Relaxed structures: Sc4AuZnGa2

In Sc4AuZnGa2, one Zn atom in 4 was replaced by Li, Cu or Cd. All runs used one cell of 32 atoms, in which the atoms and the lattice relaxed.

Sc4AuZnGa2 (R-3m), relaxed in r2SCAN+SOC:
{"group": "R-3m", "cell": {"a": 4.739, "c": 23.242}, "sites": [["Au", "3a", 0, 0, 0], ["Ga", "6c", 0, 0, 0.2473], ["Sc", "6c", 0, 0, 0.1244], ["Sc", "6c", 0, 0, 0.3746], ["Zn", "3b", 0, 0, 0.5]]}

Sc4AuZnGa2 (R-3m), relaxed in HSE06:
{"group": "R-3m", "cell": {"a": 4.757, "c": 23.323}, "sites": [["Au", "3a", 0, 0, 0], ["Ga", "6c", 0, 0, 0.2475], ["Sc", "6c", 0, 0, 0.1244], ["Sc", "6c", 0, 0, 0.3744], ["Zn", "3b", 0, 0, 0.5]]}

Li substituting for Zn in Sc4AuZnGa2 (R-3m), 1 in 4, relaxed in r2SCAN:
{"group": "R-3m", "cell": {"a": 9.495, "c": 23.298}, "sites": [["Au", "3b", 0, 0, 0.5], ["Au", "9d", 0, 0.5, 0.5], ["Ga", "6c", 0, 0, 0.2526], ["Ga", "18h", 0.0075, 0.5037, 0.7457], ["Li", "3a", 0, 0, 0], ["Sc", "6c", 0, 0, 0.127], ["Sc", "6c", 0, 0, 0.3764], ["Sc", "18h", 0.0025, 0.5012, 0.1253], ["Sc", "18h", 0.0044, 0.5022, 0.3759], ["Zn", "9e", 0, 0.5, 0]]}

Li substituting for Zn in Sc4AuZnGa2 (R-3m), 1 in 4, relaxed in PBEsol:
{"group": "R-3m", "cell": {"a": 9.413, "c": 23.09}, "sites": [["Au", "3b", 0, 0, 0.5], ["Au", "9d", 0, 0.5, 0.5], ["Ga", "6c", 0, 0, 0.2522], ["Ga", "18h", 0.0068, 0.5034, 0.7462], ["Li", "3a", 0, 0, 0], ["Sc", "6c", 0, 0, 0.1264], ["Sc", "6c", 0, 0, 0.3759], ["Sc", "18h", 0.0023, 0.5011, 0.1249], ["Sc", "18h", 0.004, 0.502, 0.3754], ["Zn", "9e", 0, 0.5, 0]]}

Li substituting for Zn in Sc4AuZnGa2 (R-3m), 1 in 4, relaxed in HSE06:
{"group": "R-3m", "cell": {"a": 9.522, "c": 23.353}, "sites": [["Au", "3b", 0, 0, 0.5], ["Au", "9d", 0, 0.5, 0.5], ["Ga", "6c", 0, 0, 0.2527], ["Ga", "18h", 0.0064, 0.5032, 0.7459], ["Li", "3a", 0, 0, 0], ["Sc", "6c", 0, 0, 0.1268], ["Sc", "6c", 0, 0, 0.3766], ["Sc", "18h", 0.0019, 0.5009, 0.1257], ["Sc", "18h", 0.0028, 0.5014, 0.376], ["Zn", "9e", 0, 0.5, 0]]}

Cu substituting for Zn in Sc4AuZnGa2 (R-3m), 1 in 4, relaxed in r2SCAN:
32
Lattice="9.4577 0 0 -4.7288 8.2096 0.0114 -4.7288 -2.7258 7.7361" pbc="T T T"
Au 2.351 4.071 0.113
Au -2.378 4.287 0.103
Sc -0.037 2.713 0.952
Sc 4.739 2.713 0.952
Sc 2.351 6.833 1.038
Sc -2.378 6.928 1.017
Ga -2.378 1.356 2.044
Ga 2.351 1.446 2.039
Ga -4.716 5.447 1.966
Ga -0.04 5.447 1.966
Sc -0.021 -0.027 2.882
Sc 4.723 -0.027 2.882
Sc -2.378 4.097 2.95
Sc 2.351 4.186 2.962
Zn 2.351 -1.376 3.91
Cu -2.378 -1.194 3.938
Zn 0.011 2.718 3.854
Zn 4.691 2.718 3.854
Sc -4.791 5.479 4.813
Sc 0.035 5.479 4.813
Sc -2.378 1.399 4.885
Sc 2.351 1.362 4.885
Ga -0.029 -0.019 5.72
Ga 4.731 -0.019 5.72
Ga 2.351 4.091 5.81
Ga -2.378 4.18 5.793
Sc -2.378 -1.365 6.768
Sc 2.351 -1.316 6.808
Sc -4.714 2.72 6.762
Sc -0.042 2.72 6.762
Au -4.701 5.423 7.672
Au -0.055 5.423 7.672

Cu substituting for Zn in Sc4AuZnGa2 (R-3m), 1 in 4, relaxed in PBEsol:
32
Lattice="9.3741 0 0 -4.6871 8.1416 0.0176 -4.6871 -2.6972 7.6644" pbc="T T T"
Au 2.33 4.017 0.127
Au -2.357 4.286 0.11
Sc -0.048 2.687 0.949
Sc 4.708 2.687 0.949
Sc 2.33 6.769 1.046
Sc -2.357 6.893 1.029
Ga -4.665 5.398 1.936
Ga -0.049 5.398 1.936
Ga -2.357 1.337 2.026
Ga 2.33 1.456 2.017
Sc -0.015 -0.027 2.861
Sc 4.676 -0.027 2.861
Sc -2.357 4.06 2.939
Sc 2.33 4.162 2.954
Zn 0.017 2.695 3.815
Zn 4.644 2.695 3.815
Cu -2.357 -1.15 3.91
Zn -2.357 6.772 3.899
Sc 2.33 1.349 4.839
Sc -2.357 1.405 4.84
Sc -4.755 5.434 4.759
Sc 0.041 5.434 4.759
Ga -0.035 -0.019 5.671
Ga 4.695 -0.019 5.671
Ga 2.33 4.05 5.78
Ga -2.357 4.168 5.758
Sc -2.357 -1.356 6.7
Sc 2.33 -1.288 6.742
Sc -4.665 2.696 6.69
Sc -0.049 2.696 6.69
Au -4.647 5.376 7.598
Au -0.066 5.376 7.598

Cd substituting for Zn in Sc4AuZnGa2 (R-3m), 1 in 4, relaxed in r2SCAN:
{"group": "R-3m", "cell": {"a": 9.52, "c": 23.342}, "sites": [["Au", "3b", 0, 0, 0.5], ["Au", "9d", 0, 0.5, 0.5], ["Cd", "3a", 0, 0, 0], ["Ga", "6c", 0, 0, 0.2523], ["Ga", "18h", 0.0024, 0.5012, 0.747], ["Sc", "6c", 0, 0, 0.1279], ["Sc", "6c", 0, 0, 0.3761], ["Sc", "18h", 0.002, 0.501, 0.1254], ["Sc", "18h", 0.007, 0.5035, 0.3762], ["Zn", "9e", 0, 0.5, 0]]}

Cd substituting for Zn in Sc4AuZnGa2 (R-3m), 1 in 4, relaxed in PBEsol:
{"group": "R-3m", "cell": {"a": 9.438, "c": 23.134}, "sites": [["Au", "3a", 0, 0, 0], ["Au", "9e", 0, 0.5, 0], ["Cd", "3b", 0, 0, 0.5], ["Ga", "6c", 0, 0, 0.248], ["Ga", "18h", 0.0023, 0.5012, 0.2474], ["Sc", "6c", 0, 0, 0.1243], ["Sc", "6c", 0, 0, 0.3725], ["Sc", "18h", 0.0019, 0.501, 0.6249], ["Sc", "18h", 0.007, 0.5035, 0.8758], ["Zn", "9d", 0, 0.5, 0.5]]}

Cd substituting for Zn in Sc4AuZnGa2 (R-3m), 1 in 4, relaxed in r2SCAN+SOC:
{"group": "R-3m", "cell": {"a": 9.513, "c": 23.328}, "sites": [["Au", "3b", 0, 0, 0.5], ["Au", "9d", 0, 0.5, 0.5], ["Cd", "3a", 0, 0, 0], ["Ga", "6c", 0, 0, 0.2527], ["Ga", "18h", 0.0023, 0.5011, 0.7466], ["Sc", "6c", 0, 0, 0.1281], ["Sc", "6c", 0, 0, 0.3764], ["Sc", "18h", 0.0019, 0.501, 0.1257], ["Sc", "18h", 0.0069, 0.5035, 0.3765], ["Zn", "9e", 0, 0.5, 0]]}

Cd substituting for Zn in Sc4AuZnGa2 (R-3m), 1 in 4, relaxed in HSE06:
{"group": "R-3m", "cell": {"a": 9.548, "c": 23.405}, "sites": [["Au", "3a", 0, 0, 0], ["Au", "9e", 0, 0.5, 0], ["Cd", "3b", 0, 0, 0.5], ["Ga", "6c", 0, 0, 0.2476], ["Ga", "18h", 0.0019, 0.5009, 0.247], ["Sc", "6c", 0, 0, 0.1237], ["Sc", "6c", 0, 0, 0.372], ["Sc", "18h", 0.0017, 0.5008, 0.6258], ["Sc", "18h", 0.0064, 0.5032, 0.8765], ["Zn", "9d", 0, 0.5, 0.5]]}
